Relaxed structures: Mo2S3Te

Sheets with different numbers of (001) layers were taken from layered Mo2S3Te, stacked as in the bulk. Indices refer to the conventional cell of the ordered crystal (P21/m). Each sheet stands free in vacuum, and its atoms and in-plane lattice relaxed.

Mo2S3Te (P21/m), relaxed in PBE+D3(BJ) (GPAW):
{"group": "P2_1/m", "cell": {"a": 5.562, "b": 3.231, "c": 12.766, "beta": 92.15}, "sites": [["Mo", "2e", 0.0568, 0.25, 0.767], ["Mo", "2e", 0.4316, 0.25, 0.2333], ["S", "2e", 0.0925, 0.25, 0.1109], ["S", "2e", 0.1136, 0.25, 0.354], ["S", "2e", 0.406, 0.25, 0.8843], ["Te", "2e", 0.3802, 0.25, 0.6148]]}

A sheet of Mo2S3Te (P21/m), 1 layer, relaxed in PBE+D3(BJ) (GPAW):
6
Lattice="3.2364 0 0 0 5.5659 0 0 0 16.5071" pbc="T T F"
S 2.427 0.458 6.499
S 0.809 3.253 6.56
Mo 2.427 2.292 8.056
Mo 0.809 5.136 8.064
S 2.427 0.468 9.602
Te 0.809 3.253 10.004

A sheet of Mo2S3Te (P21/m), 2 layers, relaxed in PBE+D3(BJ) (GPAW):
12
Lattice="3.2328 0 0 0 5.5649 0 0 0 22.9479" pbc="T T F"
S 2.425 0.454 6.491
S 0.808 3.243 6.557
Mo 2.425 2.282 8.057
Mo 0.808 5.129 8.053
S 2.425 0.455 9.597
Te 0.808 3.256 9.999
Te 2.425 1.807 12.949
S 0.808 4.609 13.35
Mo 0.808 2.781 14.891
Mo 2.425 5.499 14.895
S 2.425 1.821 16.391
S 0.808 4.61 16.457
